Relaxed structures: Zr3Ta2Ge3

One point defect at a time was put into Zr3Ta2Ge3: Zr vacancy; Ta vacancy. The perfect cell has 32 atoms. Its lattice was held, and the atoms relaxed.

Zr3Ta2Ge3 (P63/mcm), relaxed in r2SCAN:
{"group": "P6_3/mcm", "cell": {"a": 7.922, "c": 5.439}, "sites": [["Ge", "6g", 0, 0.3912, 0.25], ["Ta", "4d", "1/3", "2/3", 0], ["Zr", "6g", 0, 0.2567, 0.75]]}

Zr3Ta2Ge3 (P63/mcm), relaxed in PBEsol:
{"group": "P6_3/mcm", "cell": {"a": 7.863, "c": 5.397}, "sites": [["Ge", "6g", 0, 0.3922, 0.75], ["Ta", "4d", "1/3", "2/3", 0], ["Zr", "6g", 0, 0.2552, 0.25]]}

Zr3Ta2Ge3 (P63/mcm), relaxed in r2SCAN+D3(BJ)-ATM+SOC:
{"group": "P6_3/mcm", "cell": {"a": 7.895, "c": 5.423}, "sites": [["Ge", "6g", 0, 0.3916, 0.25], ["Ta", "4d", "1/3", "2/3", 0], ["Zr", "6g", 0, 0.2559, 0.75]]}

A neutral Zr vacancy in Zr3Ta2Ge3 (P63/mcm), 32-atom cell, relaxed in r2SCAN:
{"group": "Amm2", "cell": {"a": 10.878, "b": 13.722, "c": 7.922}, "sites": [["Ge", "2a", 0, 0, 0.4091], ["Ge", "2b", 0.5, 0, 0.3921], ["Ge", "4c", 0.2439, 0, 0.6085], ["Ge", "4d", 0, 0.1877, 0.8003], ["Ge", "4e", 0.5, 0.1962, 0.8037], ["Ge", "8f", 0.2507, 0.196, 0.1958], ["Ta", "8f", 0.1251, 0.1683, 0.4972], ["Ta", "8f", 0.3755, 0.1662, 0.5001], ["Zr", "2b", 0.5, 0, 0.7427], ["Zr", "4c", 0.2488, 0, 0.2559], ["Zr", "4d", 0, 0.1257, 0.132], ["Zr", "4e", 0.5, 0.1279, 0.1268], ["Zr", "8f", 0.2487, 0.1265, 0.871]]}

A neutral Zr vacancy in Zr3Ta2Ge3 (P63/mcm), 32-atom cell, relaxed in PBEsol:
{"group": "Amm2", "cell": {"a": 10.794, "b": 13.619, "c": 7.863}, "sites": [["Ge", "2a", 0, 0, 0.393], ["Ge", "2b", 0.5, 0, 0.4106], ["Ge", "4c", 0.2571, 0, 0.6078], ["Ge", "4d", 0, 0.1966, 0.8033], ["Ge", "4e", 0.5, 0.1877, 0.7998], ["Ge", "8f", 0.2492, 0.1964, 0.1961], ["Ta", "8f", 0.1247, 0.1661, 0.5001], ["Ta", "8f", 0.375, 0.1688, 0.4967], ["Zr", "2a", 0, 0, 0.7439], ["Zr", "4c", 0.2509, 0, 0.2551], ["Zr", "4d", 0, 0.1272, 0.1262], ["Zr", "4e", 0.5, 0.125, 0.1315], ["Zr", "8f", 0.2508, 0.1259, 0.8721]]}

A neutral Zr vacancy in Zr3Ta2Ge3 (P63/mcm), 32-atom cell, relaxed in r2SCAN+D3(BJ)-ATM+SOC:
{"group": "Amm2", "cell": {"a": 10.845, "b": 13.675, "c": 7.895}, "sites": [["Ge", "2a", 0, 0, 0.4098], ["Ge", "2b", 0.5, 0, 0.3926], ["Ge", "4c", 0.2437, 0, 0.6081], ["Ge", "4d", 0, 0.1878, 0.8], ["Ge", "4e", 0.5, 0.1963, 0.8036], ["Ge", "8f", 0.2507, 0.1961, 0.196], ["Ta", "8f", 0.1251, 0.1684, 0.4971], ["Ta", "8f", 0.3753, 0.1662, 0.5002], ["Zr", "2b", 0.5, 0, 0.7434], ["Zr", "4c", 0.249, 0, 0.2553], ["Zr", "4d", 0, 0.1252, 0.1314], ["Zr", "4e", 0.5, 0.1275, 0.1267], ["Zr", "8f", 0.249, 0.1261, 0.8715]]}

A neutral Ta vacancy in Zr3Ta2Ge3 (P63/mcm), 32-atom cell, relaxed in r2SCAN:
{"group": "P312", "cell": {"a": 7.922, "c": 10.878}, "sites": [["Ge", "6l", 0.0013, 0.3923, 0.3754], ["Ge", "6l", 0.0018, 0.3939, 0.8749], ["Ta", "1d", "1/3", "2/3", 0.5], ["Ta", "1e", "2/3", "1/3", 0], ["Ta", "1f", "2/3", "1/3", 0.5], ["Ta", "2h", "1/3", "2/3", 0.2445], ["Ta", "2i", "2/3", "1/3", 0.2511], ["Zr", "6l", 0.2566, 0.0007, 0.6247], ["Zr", "6l", 0.2567, 0.0008, 0.1263]]}

A neutral Ta vacancy in Zr3Ta2Ge3 (P63/mcm), 32-atom cell, relaxed in PBEsol:
{"group": "P312", "cell": {"a": 7.863, "c": 10.794}, "sites": [["Ge", "6l", 0.0015, 0.3935, 0.3753], ["Ge", "6l", 0.0028, 0.3961, 0.8761], ["Ta", "1d", "1/3", "2/3", 0.5], ["Ta", "1e", "2/3", "1/3", 0], ["Ta", "1f", "2/3", "1/3", 0.5], ["Ta", "2h", "1/3", "2/3", 0.2439], ["Ta", "2i", "2/3", "1/3", 0.2507], ["Zr", "6l", 0.2547, 0.0015, 0.1269], ["Zr", "6l", 0.2553, 0.0007, 0.625]]}

A neutral Ta vacancy in Zr3Ta2Ge3 (P63/mcm), 32-atom cell, relaxed in r2SCAN+D3(BJ)-ATM+SOC:
{"group": "P312", "cell": {"a": 7.895, "c": 10.845}, "sites": [["Ge", "6l", 0.0014, 0.3928, 0.3754], ["Ge", "6l", 0.0019, 0.3945, 0.8752], ["Ta", "1d", "1/3", "2/3", 0.5], ["Ta", "1e", "2/3", "1/3", 0], ["Ta", "1f", "2/3", "1/3", 0.5], ["Ta", "2h", "1/3", "2/3", 0.244], ["Ta", "2i", "2/3", "1/3", 0.251], ["Zr", "6l", 0.2558, 0.0007, 0.6246], ["Zr", "6l", 0.2559, 0.0008, 0.1264]]}
